Relaxed structures: TaNbCN

One point defect at a time was put into TaNbCN: Nb vacancy; Ta vacancy. The perfect cell has 36 atoms. Its lattice was held, and the atoms relaxed.

A neutral Nb vacancy in TaNbCN (P3m1), 36-atom cell, relaxed in PBEsol (VASP):
{"group": "R3m", "cell": {"a": 9.696, "c": 17.63}, "sites": [["C", "9b", 0.2166, 0.1083, 0.5095], ["C", "9b", 0.2192, 0.4384, 0.5076], ["C", "9b", 0.2212, 0.4424, 0.846], ["N", "3a", 0, 0, 0.0299], ["N", "3a", 0, 0, 0.3412], ["N", "3a", 0, 0, 0.6894], ["N", "18c", 0.0076, 0.3386, 0.6755], ["Nb", "3a", 0, 0, 0.228], ["Nb", "3a", 0, 0, 0.5694], ["Nb", "18c", 0.0018, 0.3404, 0.2263], ["Ta", "9b", 0.2167, 0.4334, 0.3929], ["Ta", "9b", 0.2192, 0.1096, 0.3949], ["Ta", "9b", 0.2216, 0.4433, 0.731]]}
